SnCO4 (P4/nbm)

SnCO4 was built from PbCO4 (Pnc2; itself made from PbO2 by substitution) by replacing Pb by Sn.

The geometry is from PBE (VASP, 520 eV cutoff) under symmetry constraints. Single-point runs followed with r2SCAN (VASP). Values from the machine-learned potential MACE-MPA-0 follow a separate relaxation.

Computing times, on virtual CPUs of a shared server
Method | k-points | One run
PBE (VASP) | 8×6×6 | 2.7 min on 1 CPU
r2SCAN (VASP) | 8×6×6 | 3 min on 2 CPUs
MACE-MPA-0 | n/a | under 1 s on 1 CPU
One run is the wall time to compute the 12-atom cell from scratch, at fixed geometry with those k-points, plus any analysis of its bands, orbitals and charges, which differs between methods.

A machine-learned potential finds that this structure, once disturbed, distorts and gains at least 89 meV per atom. The density of states is a broadened average over interpolated bands, and can be 20% or more from the value at the Fermi level itself. The orbitals' densities at the program's own Fermi level add up to more than the PBE density of states. Two such values in three are over 10% too low, and some by half. The formation energy's elemental references include diamond-cubic C. A review of the runs doubts the density of states, as the average over energy may be centred away from the program's own Fermi level.

The crystal is tetragonal (P4/nbm). Its primitive cell in POSCAR format:
SnCO4
1.0
4.0333 0 0
0 5.1183 0
0 0 5.1183
C O Sn
2 8 2
Direct
0 0.5 0.25
0 0 0.75
0.2214 0.6528 0.0972
0.2214 0.3472 0.4028
0.7786 0.6528 0.4028
0.7786 0.3472 0.0972
0.7786 0.8472 0.9028
0.7786 0.1528 0.5972
0.2214 0.8472 0.5972
0.2214 0.1528 0.9028
0.5 0 0.25
0.5 0.5 0.75

Method | Formation energy (eV/atom) | Volume per atom (Å³) | Density of states within 0.4 eV of E_F (states/eV per atom)
PBE | −0.939 | 8.81 | 0.10
MACE-MPA-0 | −1.112 | 9.29 | n/a
r2SCAN | n/a | n/a | 0.05

It has no band gap in PBE, and the states at the Fermi level are mainly O p and Sn s.

At 0 K, MACE-MPA-0 finds it unstable against strain.